Relaxed structures: MoS2

The amount of Sb in a sheet of MoS2 was varied, by putting it in place of one S atom in cells of 36, 21 and 12 atoms. In each cell the atoms and the in-plane lattice relaxed.

Sb substituting for S in a sheet of MoS2, 4.17% Sb, spin-polarized, relaxed in PBEsol (VASP):
36
Lattice="9.4274 5.4429 0 -9.4274 5.4429 0 0 0 16.1278" pbc="T T F"
S 1.571 0.907 6.518
S -3.14 3.627 6.495
S -0.002 3.632 6.486
S 3.144 3.632 6.486
S 6.283 3.627 6.495
S -4.71 6.35 6.486
S 7.852 6.35 6.486
S -1.571 6.35 6.489
S 1.571 6.353 6.495
S 4.714 6.35 6.489
S -0.002 9.068 6.486
S 3.145 9.068 6.486
Mo 1.571 2.727 8.042
Mo -6.28 5.44 8.042
Mo -3.141 5.444 8.048
Mo -0.002 5.443 8.048
Mo 3.144 5.443 8.048
Mo 6.284 5.444 8.048
Mo 9.422 5.44 8.042
Mo -1.571 8.162 8.048
Mo 4.713 8.162 8.048
Mo -1.566 2.718 8.051
Mo 4.708 2.718 8.051
Mo 1.571 8.171 8.051
S -1.566 0.911 9.609
S -6.291 3.631 9.609
S -3.141 3.627 9.603
S 0 3.622 9.609
S 3.143 3.622 9.609
S 6.283 3.627 9.603
S -4.719 6.354 9.609
S -1.571 6.35 9.608
S 1.571 6.352 9.603
S 4.714 6.35 9.608
S 0.006 9.074 9.609
Sb 1.571 0.907 10.144

Sb substituting for S in a sheet of MoS2, 7.14% Sb, spin-polarized, relaxed in PBEsol (VASP):
21
Lattice="-7.8596 2.7226 0 1.5719 -8.1679 0 0 0 16.1278" pbc="T T F"
S -0.003 -7.259 6.478
S -4.716 -4.538 6.51
S -1.567 -4.537 6.476
S -6.291 -1.811 6.476
S -3.141 -1.814 6.478
S -0.002 -1.82 6.476
S -4.716 0.905 6.478
Mo -3.136 -5.449 8.031
Mo 0.005 -5.447 8.04
Mo -4.717 -2.714 8.031
Mo -1.576 -2.726 8.04
Mo -6.289 0.005 8.04
Mo -3.144 0 8.038
Mo -0.007 -0.005 8.031
S 0.011 -7.258 9.595
S -1.578 -4.533 9.597
S -6.288 -1.823 9.597
S -3.148 -1.826 9.595
S 0.007 -1.812 9.597
S -4.723 0.916 9.595
Sb -4.716 -4.538 10.138

Sb substituting for S in a sheet of MoS2, 12.5% Sb, spin-polarized, relaxed in PBEsol (VASP):
12
Lattice="6.2981 0 0 -3.1491 5.4543 0 0 0 16.1278" pbc="T T F"
S 1.575 0.909 6.483
S 4.724 0.908 6.462
S 0.001 3.637 6.462
S 3.148 3.637 6.462
Mo 0.004 0.002 8.014
Mo 3.145 0.002 8.014
Mo -1.575 2.727 8.022
Mo 1.575 2.722 8.014
S 4.724 0.92 9.57
S -0.01 3.63 9.57
S 3.159 3.63 9.57
Sb 1.575 0.909 10.121
